Ba2Hf2S3O3 (Fmmm)

This crystal was modelled from BaTiO3 (Amm2) by replacing Ti by Hf, then replacing 50% of the O by S in an ordered pattern.

Structure relaxed by PBEsol in the program Quantum ESPRESSO. Also run on that structure: the hybrid HSE06 (VASP) and MS2 (VASP). Relaxed separately: the machine-learned potential MACE-MPA-0.

Computing times, on virtual CPUs of a shared server
Method | k-points | One run
PBEsol (Quantum ESPRESSO) | 6×6×6 | 2.8 min on 6 CPUs
MS2 (VASP) | 6×6×6 | not given
HSE06 (VASP) | 3×3×3 | not given
MACE-MPA-0 | n/a | under 1 s on 1 CPU
One run is the wall time to compute the 10-atom cell from scratch, at fixed geometry with those k-points, plus any analysis of its bands, orbitals and charges, which differs between methods.

The cell's proportions changed by 24% as it relaxed. A machine-learned potential finds that this structure, once disturbed, distorts and gains at least 20 meV per atom. The formation energy's elemental references include the S8 molecule.

Property | Method and value
Band gap (eV) | PBEsol gives 0.79, HSE06 gives 1.76, MS2 gives 1.03
Formation energy (eV/atom) | PBEsol gives −2.610, MACE-MPA-0 gives −2.600
Volume per atom (Å³) | PBEsol gives 19.21, MACE-MPA-0 gives 19.80
Bulk modulus (GPa) | MACE-MPA-0 gives 91

In PBEsol the gap is direct in this ordered cell; the valence edge is mainly S p and O p; the conduction edge is mainly Hf d. In VASP, PBEsol gives a band gap of 0.71 eV.

At 0 K, MACE-MPA-0 finds it unstable, with imaginary vibration at the zone centre (down to 103i cm⁻¹).

The crystal is orthorhombic, Fmmm (No. 69), with a = 8.147 Å, b = 9.331 Å, c = 10.108 Å. Its sites are O 8e (1/4, 1/4, 0), 4b (0, 0, 1/2); S 4a (0, 0, 0), 8c (0, 1/4, 1/4); Hf 8h (0, 0.274, 0); Ba 8d (1/4, 0, 1/4).